Relaxed structures: CdHg2Se3

In CdHg2Se3, a fraction x of the Se atoms was replaced by S. Every composition used one cell of 12 atoms with 6 of these sites, and the atoms and the lattice relaxed.

CdHg2Se3 (Cc), relaxed in PBEsol (GPAW):
{"group": "Cc", "cell": {"a": 7.499, "b": 12.99, "c": 7.504, "beta": 109.5}, "sites": [["Cd", "4a", 0.4998, 0.083, 0.4996], ["Hg", "4a", 0.4995, 0.4168, 0.4993], ["Hg", "4a", 0.4995, 0.2491, 0.9989], ["Se", "4a", 0.1229, 0.4184, 0.3717], ["Se", "4a", 0.1232, 0.2515, 0.875], ["Se", "4a", 0.1272, 0.0838, 0.3754]]}

CdHg2Se3 (Cc), relaxed in SOGGA11 (VASP):
{"group": "Cc", "cell": {"a": 7.799, "b": 13.506, "c": 7.803, "beta": 109.5}, "sites": [["Cd", "4a", 0, 0.4167, 0.0004], ["Hg", "4a", 0.0005, 0.2504, 0.5011], ["Hg", "4a", 0.0006, 0.0832, 0.0007], ["Se", "4a", 0.3742, 0.4165, 0.1253], ["Se", "4a", 0.3761, 0.2495, 0.6256], ["Se", "4a", 0.3764, 0.0825, 0.127]]}

Cd2Hg4Se5S (P1), relaxed in PBEsol (GPAW):
12
Lattice="3.723 -6.4479 -0.001 3.7228 6.4478 -0.0009 -2.4913 0.0001 7.0258" pbc="T T T"
Hg 3.696 -5.446 0.025
Cd 3.795 -1.071 0.034
Hg 3.694 3.284 0.031
Se 2.5 -3.213 0.867
S 6.186 -1.08 0.874
Se 2.494 1.06 0.891
Hg 2.479 5.373 3.437
Hg 2.471 -3.213 3.52
Cd 2.471 1.072 3.516
Se 1.231 -1.052 4.423
Se 4.944 1.061 4.39
Se 1.251 3.224 4.397

Cd2Hg4Se5S (P1), relaxed in SOGGA11 (VASP):
12
Lattice="3.8745 -6.7064 0.0022 3.8733 6.7057 0.0006 -2.5879 -0.0006 7.3019" pbc="T T T"
Hg 3.85 -5.655 0.026
Cd 3.953 -1.119 0.034
Hg 3.847 3.409 0.029
Se 2.592 -3.349 0.909
S 6.451 -1.122 0.923
Se 2.59 1.107 0.918
Hg 2.578 5.591 3.603
Hg 2.576 -3.345 3.655
Cd 2.573 1.117 3.651
Se 1.287 -1.107 4.585
Se 5.151 1.106 4.569
Se 1.291 3.36 4.57

Cd2Hg4Se3S3 (P1), relaxed in PBEsol (GPAW):
12
Lattice="3.6703 -6.3596 0.0025 3.6686 6.3587 0.0025 -2.4491 0.0003 6.9246" pbc="T T T"
Cd 3.7 -1.138 0.065
Hg 3.693 3.248 0.062
S 2.457 -3.19 0.863
S 6.098 -1.036 0.863
Se 2.452 1.037 0.881
Hg 2.417 -3.241 3.416
Hg 2.422 5.374 3.415
Cd 2.506 1.053 3.502
S 4.877 1.064 4.336
Se 1.233 3.187 4.332
Se 1.228 -1.066 4.361
Hg 1.169 -5.298 6.896

Cd2Hg4Se3S3 (P1), relaxed in SOGGA11 (VASP):
12
Lattice="3.8193 -6.6161 0.0061 3.8223 6.6179 0.0034 -2.546 -0.0021 7.1974" pbc="T T T"
Hg 3.846 3.365 0.047
Cd 3.851 -1.178 0.062
S 2.549 -3.322 0.905
S 6.358 -1.083 0.907
Se 2.552 1.091 0.91
Hg 2.515 -3.36 3.567
Cd 2.617 1.103 3.638
Hg 2.527 5.579 3.563
Se 1.276 -1.108 4.52
S 5.091 1.108 4.511
Se 1.278 3.323 4.5
Hg 1.225 -5.518 7.189

Cd2Hg4SeS5 (P1), relaxed in PBEsol (GPAW):
12
Lattice="3.6179 -6.2681 0.0004 3.6188 6.2686 -0.0007 -2.42 -0.0008 6.8304" pbc="T T T"
Hg 3.623 -5.231 0.001
Hg 3.624 3.128 -0.001
Cd 3.607 -1.042 0.088
S 6.017 -1.051 0.841
S 2.422 -3.136 0.851
S 2.416 1.044 0.873
Hg 2.435 -3.194 3.403
Cd 2.442 1.116 3.392
Hg 2.356 5.223 3.389
Se 1.217 -1.019 4.297
S 4.8 1.04 4.273
S 1.213 3.122 4.273

Cd2Hg4SeS5 (P1), relaxed in SOGGA11 (VASP):
12
Lattice="3.7688 -6.5253 0.0001 3.7653 6.5233 0.0019 -2.5172 0.0016 7.1023" pbc="T T T"
Hg 3.764 -5.441 0.002
Cd 3.761 -1.09 0.084
S 2.514 -3.273 0.89
S 6.272 -1.094 0.889
S 2.511 1.09 0.897
Hg 2.534 -3.319 3.543
Cd 2.542 1.159 3.528
Hg 2.468 5.438 3.54
S 5.009 1.081 4.444
S 1.257 3.259 4.442
Se 1.269 -1.072 4.458
Hg 1.247 3.257 7.102

CdHg2S3 (Cc), relaxed in PBEsol (GPAW):
{"group": "Cc", "cell": {"a": 7.187, "b": 12.45, "c": 7.192, "beta": 109.5}, "sites": [["Cd", "4a", 0.4998, 0.083, 0.4996], ["Hg", "4a", 0.4993, 0.4168, 0.4992], ["Hg", "4a", 0.4998, 0.2489, 0.999], ["S", "4a", 0.1225, 0.4187, 0.3713], ["S", "4a", 0.1231, 0.2517, 0.8753], ["S", "4a", 0.1276, 0.0838, 0.3756]]}

CdHg2S3 (Cc), relaxed in SOGGA11 (VASP):
{"group": "Cc", "cell": {"a": 7.48, "b": 12.954, "c": 7.484, "beta": 109.5}, "sites": [["Cd", "4a", 0.4999, 0.0833, 0.5], ["Hg", "4a", 0.0005, 0.2503, 0.5012], ["Hg", "4a", 0.0008, 0.0831, 0.001], ["S", "4a", 0.3738, 0.4165, 0.1254], ["S", "4a", 0.3762, 0.2493, 0.6255], ["S", "4a", 0.3766, 0.0824, 0.1269]]}
